Relaxed structures: NbMo2WSe8

Biaxial strain was applied to NbMo2WSe8 in the (010) plane. Positive strain is tensile. Indices refer to the conventional cell of the ordered crystal (Pmm2). The atoms and the rest of the lattice relaxed, so that the only stress is the imposed one.

NbMo2WSe8 (Pmm2), -1.5% biaxial strain in the (010) plane, relaxed in r2SCAN+D3(BJ):
{"group": "Pmm2", "cell": {"a": 3.292, "b": 12.977, "c": 5.705}, "sites": [["Mo", "1a", 0, 0, 0.3399], ["Mo", "1b", 0, 0.5, 0.6678], ["Nb", "1c", 0.5, 0, 0.8259], ["Se", "2g", 0, 0.1324, 0.6635], ["Se", "2g", 0, 0.3721, 0.3334], ["Se", "2h", 0.5, 0.1276, 0.1699], ["Se", "2h", 0.5, 0.3719, 0.8336], ["W", "1d", 0.5, 0.5, 0.1657]]}

NbMo2WSe8 (Pmm2), -1.5% biaxial strain in the (010) plane, relaxed in rVV10:
{"group": "Pmm2", "cell": {"a": 3.344, "b": 13.121, "c": 5.796}, "sites": [["Mo", "1a", 0, 0, 0.3379], ["Mo", "1b", 0, 0.5, 0.6678], ["Nb", "1c", 0.5, 0, 0.8279], ["Se", "2g", 0, 0.1329, 0.6636], ["Se", "2g", 0, 0.3711, 0.3335], ["Se", "2h", 0.5, 0.1291, 0.1699], ["Se", "2h", 0.5, 0.3708, 0.8335], ["W", "1d", 0.5, 0.5, 0.1656]]}

NbMo2WSe8 (Pmm2), -0.75% biaxial strain in the (010) plane, relaxed in r2SCAN+D3(BJ):
{"group": "Pmm2", "cell": {"a": 3.317, "b": 12.932, "c": 5.749}, "sites": [["Mo", "1a", 0, 0, 0.3395], ["Mo", "1b", 0, 0.5, 0.6678], ["Nb", "1c", 0.5, 0, 0.8263], ["Se", "2g", 0, 0.132, 0.6633], ["Se", "2g", 0, 0.3724, 0.3333], ["Se", "2h", 0.5, 0.1275, 0.17], ["Se", "2h", 0.5, 0.3721, 0.8337], ["W", "1d", 0.5, 0.5, 0.1657]]}

NbMo2WSe8 (Pmm2), -0.75% biaxial strain in the (010) plane, relaxed in rVV10:
{"group": "Pmm2", "cell": {"a": 3.37, "b": 13.063, "c": 5.84}, "sites": [["Mo", "1a", 0, 0, 0.3368], ["Mo", "1b", 0, 0.5, 0.668], ["Nb", "1c", 0.5, 0, 0.8288], ["Se", "2g", 0, 0.1325, 0.6632], ["Se", "2g", 0, 0.3712, 0.3335], ["Se", "2h", 0.5, 0.1292, 0.1699], ["Se", "2h", 0.5, 0.3709, 0.8337], ["W", "1d", 0.5, 0.5, 0.1657]]}

NbMo2WSe8 (Pmm2), +0.75% biaxial strain in the (010) plane, relaxed in r2SCAN+D3(BJ):
{"group": "Pmm2", "cell": {"a": 3.367, "b": 12.846, "c": 5.835}, "sites": [["Mo", "1a", 0, 0, 0.3383], ["Mo", "1b", 0, 0.5, 0.6679], ["Nb", "1c", 0.5, 0, 0.8273], ["Se", "2g", 0, 0.1311, 0.663], ["Se", "2g", 0, 0.3729, 0.3331], ["Se", "2h", 0.5, 0.1272, 0.1703], ["Se", "2h", 0.5, 0.3726, 0.834], ["W", "1d", 0.5, 0.5, 0.1656]]}

NbMo2WSe8 (Pmm2), +0.75% biaxial strain in the (010) plane, relaxed in rVV10:
{"group": "Pmm2", "cell": {"a": 3.421, "b": 12.966, "c": 5.928}, "sites": [["Mo", "1a", 0, 0, 0.3371], ["Mo", "1b", 0, 0.5, 0.6679], ["Nb", "1c", 0.5, 0, 0.8289], ["Se", "2g", 0, 0.132, 0.6632], ["Se", "2g", 0, 0.3716, 0.3331], ["Se", "2h", 0.5, 0.1287, 0.1703], ["Se", "2h", 0.5, 0.3714, 0.8338], ["W", "1d", 0.5, 0.5, 0.1654]]}

NbMo2WSe8 (Pmm2), +1.5% biaxial strain in the (010) plane, relaxed in r2SCAN+D3(BJ):
{"group": "Pmm2", "cell": {"a": 3.392, "b": 12.81, "c": 5.879}, "sites": [["Mo", "1a", 0, 0, 0.3379], ["Mo", "1b", 0, 0.5, 0.668], ["Nb", "1c", 0.5, 0, 0.8276], ["Se", "2g", 0, 0.1306, 0.6628], ["Se", "2g", 0, 0.3732, 0.333], ["Se", "2h", 0.5, 0.1269, 0.1705], ["Se", "2h", 0.5, 0.3729, 0.8342], ["W", "1d", 0.5, 0.5, 0.1656]]}

NbMo2WSe8 (Pmm2), +1.5% biaxial strain in the (010) plane, relaxed in rVV10:
{"group": "Pmm2", "cell": {"a": 3.446, "b": 12.923, "c": 5.972}, "sites": [["Mo", "1a", 0, 0, 0.3368], ["Mo", "1b", 0, 0.5, 0.668], ["Nb", "1c", 0.5, 0, 0.8291], ["Se", "2g", 0, 0.1316, 0.663], ["Se", "2g", 0, 0.3719, 0.333], ["Se", "2h", 0.5, 0.1285, 0.1705], ["Se", "2h", 0.5, 0.3716, 0.834], ["W", "1d", 0.5, 0.5, 0.1654]]}

NbMo2WSe8 (Pmm2), +1.5% biaxial strain in the (010) plane, other dimensions held, relaxed in r2SCAN+D3(BJ):
{"group": "Pmm2", "cell": {"a": 3.392, "b": 12.889, "c": 5.879}, "sites": [["Mo", "1a", 0, 0, 0.3379], ["Mo", "1b", 0, 0.5, 0.668], ["Nb", "1c", 0.5, 0, 0.8276], ["Se", "2g", 0, 0.1299, 0.6628], ["Se", "2g", 0, 0.3739, 0.3329], ["Se", "2h", 0.5, 0.1262, 0.1706], ["Se", "2h", 0.5, 0.3736, 0.8342], ["W", "1d", 0.5, 0.5, 0.1656]]}

NbMo2WSe8 (Pmm2), +1.5% biaxial strain in the (010) plane, other dimensions held, relaxed in rVV10:
{"group": "Pmm2", "cell": {"a": 3.446, "b": 13.017, "c": 5.972}, "sites": [["Mo", "1a", 0, 0, 0.3367], ["Mo", "1b", 0, 0.5, 0.668], ["Nb", "1c", 0.5, 0, 0.8292], ["Se", "2g", 0, 0.1307, 0.663], ["Se", "2g", 0, 0.3727, 0.3329], ["Se", "2h", 0.5, 0.1277, 0.1705], ["Se", "2h", 0.5, 0.3724, 0.8339], ["W", "1d", 0.5, 0.5, 0.1654]]}
